Relaxed structures from a DFT study of interstitial Cr in C (Fd-3m)

They can include metastable forms and reference structures, such as a clean host or a free molecule. Learned potentials proposed many of the starting structures, and made any amorphous part.

A periodic cell (C280Cr, charge +2), relaxed in r2SCAN with forces of up to 0.11 eV/Å left:
281
Lattice="0 -7.1195 10.6792 -7.1195 -10.6792 0 10.6792 0 -7.1195" pbc="T T T"
C 9.34 -1.333 -6.673
C 4.044 -10.219 -6.639
C 4.912 -7.555 -5.77
C 6.68 -5.779 -5.784
C 8.454 -4.002 -5.789
C 8.459 -0.445 -5.776
C 3.148 -9.331 -5.743
C 2.231 -10.233 -4.883
C 4.021 -8.448 -4.875
C 5.789 -6.669 -4.893
C 7.564 -4.892 -4.897
C 5.786 -3.107 -4.897
C 9.341 -3.118 -4.896
C 7.565 -1.336 -4.892
C 3.114 -11.133 -4.003
C 4.897 -9.355 -4.006
C 1.332 -9.344 -4.001
C 3.107 -7.559 -4.003
C 6.67 -7.574 -4.017
C 4.883 -5.781 -4.014
C 6.671 -4.004 -4.01
C 4.896 -2.22 -4.005
C 8.453 -2.231 -4.004
C 6.675 -0.446 -4.004
C 2.221 -12.021 -3.115
C 0.442 -10.236 -3.114
C 3.999 -10.245 -3.118
C 2.216 -8.456 -3.116
C 5.774 -8.472 -3.134
C 0.44 -6.67 -3.112
C 3.983 -6.675 -3.131
C 7.552 -6.688 -3.136
C 2.215 -4.883 -3.113
C 5.767 -4.896 -3.132
C 4.004 -3.109 -3.114
C 7.561 -3.122 -3.113
C 5.786 -1.336 -3.113
C 4.851 -7.586 -2.266
C 6.631 -5.805 -2.267
C 3.109 -12.913 -2.227
C -2.222 -11.125 -2.223
C 1.329 -11.13 -2.227
C 4.885 -11.144 -2.236
C 3.098 -9.356 -2.234
C -0.447 -9.346 -2.225
C 1.325 -7.565 -2.227
C -0.449 -5.782 -2.225
C 3.096 -5.784 -2.236
C 1.327 -3.997 -2.223
C 4.888 -4.007 -2.229
C 8.448 -4.023 -2.226
C 3.116 -2.222 -2.223
C 6.674 -2.231 -2.223
C 5.767 -10.263 -1.353
C 3.975 -8.472 -1.353
C 7.532 -8.521 -1.402
C 5.716 -6.708 -1.402
C 3.982 -4.899 -1.354
C 7.526 -4.925 -1.362
C 2.217 -13.798 -1.333
C 0.443 -12.017 -1.336
C 3.998 -12.025 -1.338
C -1.334 -10.236 -1.335
C 2.214 -10.242 -1.339
C -3.105 -8.452 -1.332
C 0.439 -8.456 -1.337
C -1.335 -6.673 -1.335
C 2.21 -6.677 -1.342
C 0.439 -4.891 -1.337
C 2.221 -3.112 -1.337
C 5.786 -3.124 -1.333
C 4.009 -1.337 -1.334
C 6.533 -7.704 -0.587
C 8.267 -5.971 -0.609
C 3.145 -14.657 -0.456
C 3.102 -11.135 -0.45
C 4.849 -9.388 -0.47
C 3.092 -7.576 -0.458
C 4.849 -5.807 -0.489
C 3.106 -4.01 -0.452
C 1.335 -12.901 -0.445
C 4.907 -12.897 -0.449
C -3.996 -11.127 -0.442
C -0.446 -11.127 -0.445
C -2.22 -9.346 -0.444
C 1.326 -9.35 -0.449
C -3.986 -7.556 -0.437
C -0.447 -7.565 -0.447
C -2.221 -5.78 -0.446
C 1.326 -5.785 -0.449
C -0.448 -4.002 -0.448
C 6.676 -4.028 -0.441
C 1.334 -2.225 -0.446
C 4.897 -2.233 -0.445
C 7.357 -6.88 0.239
C -1.335 -12.018 0.443
C 2.225 -12.01 0.448
C 5.79 -12.013 0.443
C 3.982 -10.254 0.438
C -3.107 -10.238 0.446
C 0.441 -10.237 0.444
C -1.333 -8.455 0.444
C 2.211 -8.462 0.44
C 5.716 -8.52 0.409
C -3.105 -6.669 0.448
C 0.44 -6.676 0.442
C 3.977 -6.691 0.428
C -1.335 -4.892 0.443
C 2.217 -4.899 0.44
C 5.755 -4.926 0.406
C 0.442 -3.115 0.441
C 4.005 -3.127 0.438
C 2.23 -1.339 0.444
C 0.454 -13.776 0.456
C 4.042 -13.76 0.463
C -4.864 -8.445 0.466
C 9.545 -4.696 0.588
C 8.268 -7.726 1.147
C 6.509 -5.972 1.148
C -4.004 -12.917 1.329
C -0.446 -12.899 1.339
C -5.769 -11.131 1.346
C -2.223 -11.132 1.331
C 1.332 -11.122 1.337
C 4.892 -11.124 1.332
C 3.097 -9.356 1.329
C 6.634 -9.38 1.312
C -3.99 -9.348 1.341
C -0.446 -9.347 1.332
C -2.221 -7.566 1.334
C 1.327 -7.567 1.331
C 4.849 -7.608 1.312
C -0.448 -5.785 1.332
C 3.103 -5.792 1.327
Cr 8.402 -5.838 1.282
C 1.33 -4.009 1.331
C 4.892 -4.026 1.328
C -0.447 -2.228 1.334
C 1.409 -14.518 1.41
C 3.147 -12.863 1.351
C 10.403 -5.708 1.411
C -1.334 -13.799 2.216
C -6.674 -12.021 2.225
C -3.115 -12.028 2.215
C 0.447 -12.004 2.233
C 4.023 -11.991 2.236
C -4.885 -10.242 2.227
C -1.334 -10.241 2.218
C 2.218 -10.232 2.227
C 5.773 -10.243 2.22
C -3.109 -8.461 2.222
C 0.442 -8.456 2.222
C 3.983 -8.471 2.219
C 7.529 -8.478 2.196
C -1.336 -6.677 2.221
C 2.216 -6.679 2.222
C 5.755 -6.713 2.195
C 0.44 -4.899 2.222
C 4 -4.905 2.216
C 2.222 -3.124 2.219
C 4.103 -15.51 2.29
C 2.288 -13.7 2.289
C 0.588 -15.375 2.424
C 9.546 -6.531 2.425
C -0.455 -14.656 3.144
C -5.787 -12.916 3.111
C -2.225 -12.913 3.107
C 4.915 -12.883 3.126
C -4.004 -11.145 3.104
C -0.447 -11.122 3.116
C 3.12 -11.106 3.122
C 6.677 -11.119 3.113
C -2.225 -9.36 3.102
C 1.33 -9.341 3.116
C 4.892 -9.341 3.11
C 8.451 -9.341 3.099
C -0.449 -7.569 3.11
C 3.106 -7.567 3.111
C 6.679 -7.558 3.093
C -2.229 -5.789 3.108
C 1.328 -5.788 3.113
C 4.892 -5.791 3.097
C -0.449 -4.01 3.112
C 3.112 -4.013 3.109
C 3.164 -14.634 3.164
C 1.35 -12.858 3.151
C 1.41 -16.389 3.282
C -1.334 -15.582 4.004
C -3.114 -13.804 3.997
C 0.461 -13.757 4.04
C 4.034 -13.762 4.034
C -4.898 -12.03 3.997
C -1.335 -12.021 3.999
C 2.233 -11.982 4.027
C 5.795 -12.001 4.01
C -3.119 -10.261 3.981
C 0.444 -10.229 4.008
C 4.007 -10.221 4.009
C 7.565 -10.227 3.999
C -1.339 -8.473 3.987
C 2.22 -8.451 4.007
C 5.788 -8.447 3.998
C 0.437 -6.679 4.005
C 4.005 -6.677 3.997
C 7.576 -6.663 4.027
C -1.341 -4.902 4.003
C 2.223 -4.901 4.001
C 0.441 -3.125 4.003
C 2.288 -15.51 4.099
C -0.445 -16.459 4.903
C -2.225 -14.688 4.892
C 1.347 -14.648 4.937
C -4.005 -12.916 4.887
C -0.446 -12.89 4.908
C 3.121 -12.88 4.911
C -2.229 -11.141 4.88
C 1.336 -11.105 4.908
C 4.898 -11.112 4.897
C -4.025 -9.391 4.853
C -0.45 -9.345 4.892
C 3.114 -9.334 4.898
C 6.677 -9.338 4.89
C -2.246 -7.608 4.853
C 1.329 -7.561 4.897
C 4.897 -7.559 4.89
C -0.461 -5.79 4.893
C 3.116 -5.786 4.89
C 1.334 -4.012 4.892
C -3.112 -15.576 5.782
C 0.446 -15.565 5.796
C -4.892 -13.8 5.782
C -1.335 -13.794 5.785
C 2.227 -13.769 5.806
C -3.117 -12.027 5.775
C 0.445 -12.001 5.794
C 4.004 -11.998 5.788
C -1.34 -10.252 5.766
C 2.223 -10.219 5.793
C 0.438 -8.447 5.789
C 4.007 -8.449 5.785
C -1.364 -6.712 5.758
C 2.229 -6.673 5.784
C 5.785 -6.673 5.787
C 0.447 -4.903 5.786
C -2.245 -9.384 6.631
C -2.223 -16.463 6.675
C -3.997 -14.683 6.673
C -0.447 -14.68 6.679
C -2.225 -12.906 6.672
C 1.331 -12.889 6.685
C -4.011 -11.139 6.661
C -0.45 -11.12 6.674
C 3.112 -11.113 6.68
C 1.331 -9.333 6.681
C -0.465 -7.557 6.679
C 3.118 -7.56 6.676
C 1.347 -5.779 6.675
C -3.127 -10.253 7.548
C -1.363 -8.479 7.526
C -3.11 -17.353 7.566
C -4.878 -15.566 7.569
C -1.335 -15.574 7.566
C -3.109 -13.792 7.564
C -1.337 -12.014 7.562
C 0.437 -10.226 7.564
C 2.229 -8.45 7.568
C 0.47 -6.661 7.577
C -2.226 -11.124 8.449
C -3.993 -16.46 8.458
C -2.221 -14.682 8.455
C -5.737 -14.648 8.471
C -3.99 -12.894 8.455
C -0.46 -9.339 8.451
C 1.347 -7.56 8.461
C -3.108 -12.007 9.343
C -1.339 -10.231 9.338
C 0.448 -8.449 9.339
C -4.877 -17.349 9.354
C -4.864 -13.77 9.355
C -5.736 -16.448 10.27
C -0.413 -7.573 10.264

A periodic cell (C280Cr), relaxed in r2SCAN with forces of up to 0.10 eV/Å left:
281
Lattice="0 -7.1195 10.6792 -7.1195 -10.6792 0 10.6792 0 -7.1195" pbc="T T T"
C 9.349 -1.348 -6.668
C 4.042 -10.232 -6.638
C 4.9 -7.558 -5.775
C 6.676 -5.781 -5.784
C 8.454 -4.002 -5.788
C 8.459 -0.465 -5.762
C 3.138 -9.333 -5.749
C 2.23 -10.236 -4.881
C 4.014 -8.451 -4.877
C 5.784 -6.672 -4.896
C 7.565 -4.894 -4.898
C 5.787 -3.11 -4.898
C 9.344 -3.122 -4.891
C 7.568 -1.346 -4.884
C 3.114 -11.129 -3.998
C 1.332 -9.342 -4.001
C 4.896 -9.347 -4
C 3.107 -7.559 -4.003
C 6.671 -7.57 -4.013
C 4.885 -5.783 -4.014
C 6.672 -4.007 -4.008
C 4.897 -2.222 -4.007
C 8.453 -2.237 -3.997
C 6.675 -0.446 -4.003
C 2.221 -12.02 -3.112
C 0.443 -10.232 -3.116
C 4 -10.239 -3.112
C 2.219 -8.454 -3.114
C 5.778 -8.463 -3.124
C 0.442 -6.671 -3.111
C 3.989 -6.676 -3.126
C 7.559 -6.689 -3.132
C 2.224 -4.891 -3.112
C 5.77 -4.9 -3.13
C 4.007 -3.113 -3.116
C 7.562 -3.128 -3.108
C 5.785 -1.335 -3.115
C 6.642 -5.799 -2.254
C 3.107 -12.911 -2.223
C -2.224 -11.124 -2.224
C 1.329 -11.123 -2.229
C 4.885 -11.134 -2.225
C -0.447 -9.342 -2.225
C 3.104 -9.348 -2.227
C 1.33 -7.563 -2.224
C 4.865 -7.571 -2.248
C -0.446 -5.783 -2.223
C 3.106 -5.784 -2.23
C 1.338 -4.006 -2.224
C 4.891 -4.007 -2.23
C 8.448 -4.031 -2.217
C 3.119 -2.225 -2.225
C 6.673 -2.228 -2.226
C 7.544 -8.512 -1.392
C 5.734 -6.692 -1.372
C 7.537 -4.95 -1.356
C 2.214 -13.799 -1.333
C 0.441 -12.007 -1.344
C 3.997 -12.02 -1.332
C -1.336 -10.231 -1.336
C 2.216 -10.236 -1.337
C 5.772 -10.249 -1.343
C -3.11 -8.45 -1.331
C 0.442 -8.453 -1.335
C 3.986 -8.463 -1.344
C -1.335 -6.672 -1.333
C 2.218 -6.674 -1.336
C 0.444 -4.894 -1.335
C 3.993 -4.896 -1.343
C 2.229 -3.118 -1.335
C 5.785 -3.121 -1.338
C 4.007 -1.335 -1.335
C 8.347 -6.008 -0.624
C 1.325 -12.887 -0.459
C 4.864 -9.366 -0.452
C 6.555 -7.643 -0.527
C 4.871 -5.787 -0.462
C 3.135 -14.665 -0.449
C 4.898 -12.897 -0.44
C -3.999 -11.124 -0.441
C -0.449 -11.119 -0.449
C 3.103 -11.128 -0.445
C -2.223 -9.342 -0.444
C 1.33 -9.344 -0.447
C -3.994 -7.556 -0.438
C -0.446 -7.563 -0.445
C 3.105 -7.566 -0.449
C -2.222 -5.781 -0.444
C 1.331 -5.784 -0.446
C -0.445 -4.005 -0.445
C 3.109 -4.005 -0.448
C 6.67 -4.018 -0.449
C 1.344 -2.233 -0.444
C 4.892 -2.225 -0.447
C 7.597 -6.98 0.145
C 0.433 -13.751 0.424
C -1.343 -12.006 0.441
C 2.218 -12.008 0.445
C 5.786 -12.012 0.446
C -3.113 -10.232 0.447
C 0.441 -10.232 0.443
C 3.988 -10.244 0.441
C -1.334 -8.453 0.444
C 2.219 -8.454 0.443
C 5.736 -8.486 0.427
C -3.11 -6.67 0.447
C 0.443 -6.675 0.444
C 3.993 -6.674 0.439
C -1.334 -4.893 0.444
C 2.22 -4.895 0.444
C 5.733 -4.876 0.425
C 0.446 -3.119 0.446
C 3.987 -3.103 0.443
C 2.226 -1.334 0.449
C 4.024 -13.772 0.459
C -4.875 -8.446 0.464
C 9.471 -4.718 0.556
C 8.341 -7.748 1.111
C 1.331 -14.525 1.345
C -4.015 -12.9 1.334
C -0.461 -12.881 1.333
C 3.117 -12.883 1.348
C -2.229 -11.123 1.33
C 1.331 -11.117 1.336
C 4.887 -11.125 1.335
C 6.644 -9.369 1.32
C -3.996 -9.343 1.342
C -0.446 -9.344 1.331
C 3.109 -9.343 1.333
C -2.222 -7.564 1.334
C 1.333 -7.565 1.333
C 4.883 -7.56 1.328
C -0.446 -5.785 1.333
C 3.107 -5.783 1.333
Cr 8.399 -5.849 1.319
C 1.331 -4.008 1.336
C 4.86 -3.98 1.329
C -0.445 -2.234 1.339
C -5.771 -11.124 1.352
C 10.373 -5.738 1.428
C 6.503 -5.621 1.436
C 0.229 -15.406 2.212
C -1.365 -13.761 2.229
C -6.674 -12.018 2.23
C -3.126 -12.011 2.221
C 0.44 -12 2.229
C 4.005 -12.003 2.23
C -4.888 -10.236 2.234
C -1.337 -10.238 2.217
C 2.223 -10.228 2.225
C 5.773 -10.241 2.218
C -3.111 -8.458 2.223
C 0.446 -8.455 2.221
C 7.542 -8.476 2.171
C 4 -8.449 2.223
C -1.334 -6.676 2.222
C 2.223 -6.674 2.223
C 5.754 -6.647 2.238
C 0.443 -4.898 2.225
C 3.989 -4.888 2.228
C 2.217 -3.115 2.226
C 4.073 -15.527 2.279
C 2.22 -13.74 2.269
C 9.54 -6.584 2.469
C 3.125 -14.654 3.146
C -5.791 -12.91 3.119
C -2.242 -12.891 3.114
C 1.332 -12.869 3.144
C 4.9 -12.891 3.122
C -4.009 -11.133 3.112
C -0.449 -11.119 3.115
C 3.115 -11.111 3.12
C 6.674 -11.119 3.112
C -2.224 -9.358 3.1
C 1.335 -9.341 3.114
C 4.897 -9.337 3.109
C 8.456 -9.339 3.094
C -0.443 -7.57 3.106
C 3.112 -7.561 3.116
C 6.691 -7.546 3.091
C -2.227 -5.79 3.11
C 1.336 -5.787 3.112
C 4.869 -5.779 3.136
C -0.449 -4.012 3.117
C 3.105 -4.003 3.118
C -0.477 -14.615 3.182
C 1.481 -16.529 3.292
C -1.349 -15.565 4.028
C -3.123 -13.793 4.008
C 0.441 -13.758 4.04
C 4.011 -13.775 4.02
C -4.902 -12.022 4.005
C -1.341 -12.012 4.003
C 2.225 -11.991 4.02
C 5.789 -12.006 4.006
C -3.119 -10.254 3.988
C 0.446 -10.231 4.005
C 4.008 -10.223 4.005
C 7.566 -10.227 3.995
C -1.334 -8.477 3.981
C 2.226 -8.451 4.005
C 5.795 -8.443 3.993
C 0.452 -6.679 3.996
C 3.993 -6.668 4.016
C 7.594 -6.69 4.034
C -1.335 -4.906 4.005
C 2.22 -4.896 4.008
C 0.439 -3.122 4.009
C 2.244 -15.53 4.066
C -2.222 -7.608 4.849
C -0.438 -16.459 4.901
C -2.234 -14.68 4.909
C 1.334 -14.657 4.921
C -4.011 -12.908 4.897
C -0.449 -12.885 4.913
C 3.114 -12.888 4.905
C -2.228 -11.137 4.883
C 1.336 -11.111 4.904
C 4.897 -11.116 4.893
C -4.016 -9.377 4.865
C -0.444 -9.351 4.888
C 3.118 -9.337 4.895
C 6.679 -9.339 4.889
C 1.338 -7.565 4.894
C 4.898 -7.558 4.892
C -0.436 -5.798 4.883
C 3.107 -5.783 4.905
C 1.331 -4.01 4.899
C -1.31 -6.72 5.728
C -3.12 -15.571 5.793
C 0.444 -15.566 5.793
C -4.898 -13.796 5.79
C -1.338 -13.788 5.794
C 2.221 -13.777 5.798
C -3.119 -12.021 5.782
C 0.444 -12.003 5.795
C 4.004 -12.005 5.784
C -1.337 -10.256 5.765
C 2.229 -10.226 5.789
C 0.454 -8.457 5.784
C 4.01 -8.45 5.784
C 2.223 -6.673 5.792
C 5.788 -6.672 5.786
C 0.445 -4.904 5.788
C -2.222 -9.389 6.635
C -2.224 -16.461 6.678
C -4.005 -14.681 6.682
C -0.448 -14.68 6.681
C -2.227 -12.903 6.678
C 1.333 -12.894 6.683
C -4.01 -11.132 6.668
C -0.444 -11.124 6.676
C 3.115 -11.119 6.676
C 1.341 -9.343 6.677
C -0.436 -7.575 6.67
C 3.119 -7.561 6.677
C 1.338 -5.783 6.685
C -1.307 -8.513 7.527
C -3.111 -17.352 7.567
C -4.888 -15.566 7.575
C -1.336 -15.571 7.568
C -3.114 -13.79 7.569
C -1.335 -12.014 7.565
C -3.12 -10.249 7.551
C 0.454 -10.24 7.566
C 2.232 -8.454 7.568
C 0.46 -6.671 7.586
C -0.43 -9.359 8.448
C -3.999 -16.46 8.46
C -5.755 -14.656 8.474
C -2.224 -14.68 8.457
C -3.997 -12.894 8.459
C -2.224 -11.124 8.451
C 1.349 -7.567 8.463
C -3.11 -12.008 9.345
C -1.33 -10.235 9.338
C 0.466 -8.472 9.345
C -4.882 -17.35 9.355
C -4.877 -13.775 9.354
C -5.747 -16.451 10.269
C -0.388 -7.61 10.267

A periodic cell (C280Cr, charge -2), relaxed in r2SCAN with forces of up to 0.11 eV/Å left:
281
Lattice="0 -7.1195 10.6792 -7.1195 -10.6792 0 10.6792 0 -7.1195" pbc="T T T"
C 9.369 -1.385 -6.639
C 4.907 -7.562 -5.775
C 6.677 -5.784 -5.783
C 8.458 -4.012 -5.78
C 8.474 -0.472 -5.765
C 3.167 -9.338 -5.738
C 2.244 -10.236 -4.885
C 4.032 -8.456 -4.869
C 5.788 -6.673 -4.893
C 7.566 -4.897 -4.895
C 5.786 -3.113 -4.902
C 9.352 -3.13 -4.883
C 7.575 -1.344 -4.891
C 3.124 -11.125 -4.001
C 1.34 -9.343 -4.011
C 4.912 -9.345 -3.989
C 3.113 -7.562 -4.008
C 6.678 -7.564 -4.001
C 4.886 -5.782 -4.015
C 6.671 -4.003 -4.013
C 4.895 -2.224 -4.012
C 8.456 -2.227 -4.007
C 6.679 -0.445 -4.013
C 2.229 -12.007 -3.123
C 0.445 -10.229 -3.125
C 4.01 -10.236 -3.11
C 2.223 -8.455 -3.12
C 5.787 -8.459 -3.112
C 0.443 -6.675 -3.121
C 3.991 -6.676 -3.127
C 7.56 -6.673 -3.115
C 2.214 -4.893 -3.123
C 5.773 -4.896 -3.131
C 4.006 -3.119 -3.122
C 7.563 -3.107 -3.129
C 5.784 -1.332 -3.123
C 8.442 -3.986 -2.251
C 3.114 -12.889 -2.239
C -2.223 -11.124 -2.229
C 1.33 -11.114 -2.239
C 4.896 -11.128 -2.222
C -0.446 -9.342 -2.231
C 3.108 -9.347 -2.229
C 1.33 -7.566 -2.231
C 4.873 -7.568 -2.244
C -0.444 -5.787 -2.228
C 3.098 -5.786 -2.24
C 6.651 -5.786 -2.245
C 1.331 -4.007 -2.226
C 4.885 -4.007 -2.239
C 3.124 -2.236 -2.226
C 6.669 -2.219 -2.237
C 2.225 -13.757 -1.368
C 0.438 -11.995 -1.355
C 7.55 -8.468 -1.354
C 5.744 -6.684 -1.372
C 3.984 -4.904 -1.357
C 7.531 -4.887 -1.378
C 4.005 -12.014 -1.336
C -1.336 -10.23 -1.34
C 2.218 -10.235 -1.341
C 5.781 -10.243 -1.336
C -3.107 -8.453 -1.332
C 0.442 -8.455 -1.339
C 3.99 -8.464 -1.343
C -1.332 -6.676 -1.337
C 2.216 -6.679 -1.342
C 0.444 -4.9 -1.336
C 2.235 -3.132 -1.333
C 5.772 -3.114 -1.348
C 4.009 -1.338 -1.336
C 8.518 -5.654 -0.579
C 3.149 -14.631 -0.472
C 1.317 -12.871 -0.476
C -0.452 -11.115 -0.453
C 3.102 -7.573 -0.451
C 6.589 -7.598 -0.501
C 4.852 -5.795 -0.484
C 3.113 -4.017 -0.453
C 6.646 -4.004 -0.469
C 4.889 -2.225 -0.45
C 4.903 -12.898 -0.441
C -3.991 -11.129 -0.438
C 3.104 -11.129 -0.448
C 4.864 -9.371 -0.449
C -2.221 -9.342 -0.444
C 1.328 -9.346 -0.449
C -3.99 -7.561 -0.437
C -0.445 -7.565 -0.446
C -2.219 -5.786 -0.443
C 1.332 -5.79 -0.447
C -0.442 -4.012 -0.443
C 1.359 -2.256 -0.44
C 9.245 -4.679 0.228
C 4.024 -13.779 0.448
C 0.399 -13.732 0.405
C -1.35 -11.999 0.439
C 2.215 -12.01 0.436
C 5.789 -12.014 0.445
C 0.44 -10.232 0.442
C 3.987 -10.25 0.44
C -1.333 -8.454 0.446
C 2.215 -8.461 0.442
C 5.733 -8.497 0.428
C -3.107 -6.673 0.448
C 0.444 -6.679 0.444
C 3.986 -6.685 0.433
C -1.331 -4.899 0.447
C 2.224 -4.904 0.443
C 5.727 -4.912 0.393
C 3.996 -3.119 0.44
C -6.604 -10.261 0.51
C -3.108 -10.231 0.452
C -4.861 -8.454 0.473
C 7.311 -6.889 0.486
C 0.456 -3.134 0.454
C 2.241 -1.346 0.454
C 8.279 -7.71 1.203
C 1.304 -14.54 1.251
C -4.002 -12.91 1.336
C -0.476 -12.877 1.322
C 3.117 -12.897 1.332
C -2.229 -11.116 1.335
C 1.328 -11.123 1.332
C 4.886 -11.133 1.335
C 3.102 -9.353 1.333
C 6.647 -9.373 1.336
C -0.447 -9.343 1.336
C -2.219 -7.563 1.34
C 1.331 -7.568 1.335
C 4.867 -7.584 1.332
C -0.442 -5.789 1.337
C 3.109 -5.793 1.331
C 6.526 -5.805 1.304
C 1.339 -4.017 1.339
C 4.872 -4.006 1.32
C -5.744 -11.135 1.372
C -3.984 -9.341 1.355
Cr 8.568 -5.833 1.39
C -0.434 -2.255 1.359
C 10.443 -5.906 1.578
C 7.308 -4.744 2.063
C -1.373 -13.764 2.217
C 2.22 -13.787 2.206
C -6.66 -12.026 2.241
C -3.121 -12.009 2.226
C 0.435 -12.008 2.22
C 4.002 -12.014 2.223
C -4.872 -10.238 2.249
C -1.336 -10.23 2.227
C 2.216 -10.236 2.223
C 5.772 -10.249 2.221
C -3.103 -8.454 2.236
C 0.443 -8.455 2.227
C 3.989 -8.464 2.223
C 7.55 -8.489 2.228
C -1.332 -6.675 2.229
C 2.223 -6.679 2.224
C 5.745 -6.682 2.236
C 0.449 -4.903 2.228
C 3.995 -4.9 2.224
C 2.227 -3.122 2.228
C 4.078 -15.551 2.273
C 9.671 -6.652 2.536
C -0.478 -14.663 3.091
C 3.133 -14.675 3.124
C -5.778 -12.913 3.123
C -2.244 -12.891 3.107
C 1.331 -12.9 3.109
C 4.9 -12.9 3.117
C -3.997 -11.125 3.125
C -0.447 -11.121 3.115
C 3.11 -11.124 3.112
C 6.674 -11.128 3.115
C 8.458 -9.36 3.125
C -2.219 -9.342 3.123
C 1.33 -9.344 3.118
C 4.893 -9.345 3.111
C -0.443 -7.564 3.119
C 3.108 -7.569 3.118
C 6.695 -7.557 3.109
C -2.225 -5.785 3.116
C 1.34 -5.79 3.115
C 4.874 -5.792 3.125
C -0.441 -4.014 3.121
C 3.114 -4.011 3.115
C 1.595 -16.568 3.286
C -1.332 -15.578 3.992
C -3.116 -13.796 4.002
C 0.447 -13.796 3.995
C 4.012 -13.785 4.007
C -4.891 -12.02 4.011
C -1.338 -12.017 3.998
C 2.22 -12.012 4.002
C 5.788 -12.013 4.004
C -3.111 -10.241 4.006
C 0.441 -10.23 4.008
C 4.002 -10.232 4.002
C 7.569 -10.243 4.008
C 2.219 -8.454 4.01
C -1.335 -8.45 4.014
C 5.795 -8.448 3.999
C 0.453 -6.673 4.004
C 3.995 -6.675 4.012
C 7.636 -6.69 4.013
C -1.333 -4.894 4.004
C 2.226 -4.897 4.008
C 0.449 -3.119 4.008
C 2.281 -15.55 4.063
C -0.415 -16.462 4.873
C -2.221 -14.69 4.889
C 1.348 -14.675 4.896
C -4.002 -12.911 4.897
C -0.444 -12.906 4.885
C 3.115 -12.899 4.892
C -2.221 -11.133 4.89
C 1.332 -11.121 4.894
C 4.894 -11.121 4.89
C -4.003 -9.354 4.889
C -0.448 -9.34 4.902
C 3.112 -9.343 4.895
C 6.679 -9.345 4.891
C -2.228 -7.556 4.9
C 1.33 -7.563 4.905
C 4.899 -7.563 4.89
C -0.43 -5.785 4.888
C 3.109 -5.789 4.904
C 1.341 -4.009 4.9
C -3.112 -15.576 5.784
C 0.455 -15.57 5.774
C -4.89 -13.796 5.789
C -1.332 -13.797 5.778
C 2.221 -13.787 5.783
C -3.113 -12.021 5.783
C 0.441 -12.014 5.78
C 4 -12.01 5.777
C -1.341 -10.245 5.774
C 2.22 -10.232 5.784
C 4.007 -8.452 5.782
C 0.436 -8.445 5.801
C 2.219 -6.674 5.8
C 5.799 -6.672 5.77
C -1.325 -6.644 5.775
C 0.455 -4.893 5.79
C -2.231 -9.366 6.65
C -2.217 -16.465 6.667
C -4 -14.687 6.678
C -0.442 -14.686 6.666
C -2.221 -12.908 6.672
C 1.332 -12.9 6.671
C -4.004 -11.129 6.674
C -0.447 -11.126 6.671
C 3.111 -11.122 6.67
C 1.332 -9.342 6.68
C 3.118 -7.568 6.678
C -0.463 -7.546 6.704
C 1.331 -5.787 6.703
C -1.376 -8.468 7.546
C -3.109 -17.354 7.562
C -4.888 -15.572 7.576
C -1.331 -15.574 7.558
C -3.109 -13.795 7.565
C -1.334 -12.017 7.563
C -3.121 -10.245 7.56
C 0.438 -10.234 7.566
C 2.241 -8.47 7.573
C 0.473 -6.699 7.629
C -3.995 -16.466 8.46
C -5.762 -14.671 8.468
C -2.22 -14.685 8.453
C -3.996 -12.901 8.457
C -2.224 -11.128 8.453
C -0.454 -9.347 8.459
C 1.369 -7.599 8.47
C -4.879 -13.786 9.349
C -3.109 -12.015 9.345
C -1.334 -10.241 9.347
C -4.871 -17.36 9.361
C 0.481 -8.504 9.364
C -5.725 -16.459 10.284
C -0.349 -7.686 10.325
